Relaxed structures: BiAlO3

One point defect at a time was put into BiAlO3: O vacancy; Bi vacancy; Al-on-Bi antisite. The perfect cell has 40 atoms. Its lattice was held, and the atoms relaxed.

A neutral Al-on-Bi antisite in BiAlO3 (R3c), 40-atom cell, relaxed in PBEsol (VASP):
{"group": "R3", "cell": {"a": 10.725, "c": 13.249}, "sites": [["Al", "3a", 0, 0, 0.2793], ["Al", "3a", 0, 0, 0.4785], ["Al", "3a", 0, 0, 0.7836], ["Al", "9b", 0.0082, 0.5042, 0.2823], ["Al", "9b", 0.1697, 0.8279, 0.1168], ["Bi", "3a", 0, 0, 0.0124], ["Bi", "9b", 0.0024, 0.5063, 0.5136], ["Bi", "9b", 0.1685, 0.8303, 0.347], ["O", "9b", 0.0007, 0.2819, 0.0396], ["O", "9b", 0.0543, 0.6727, 0.2111], ["O", "9b", 0.0584, 0.1768, 0.21], ["O", "9b", 0.064, 0.8903, 0.7143], ["O", "9b", 0.1103, 0.6725, 0.7118], ["O", "9b", 0.147, 0.4789, 0.2056], ["O", "9b", 0.1518, 0.111, 0.38], ["O", "9b", 0.1649, 0.0597, 0.8781]]}
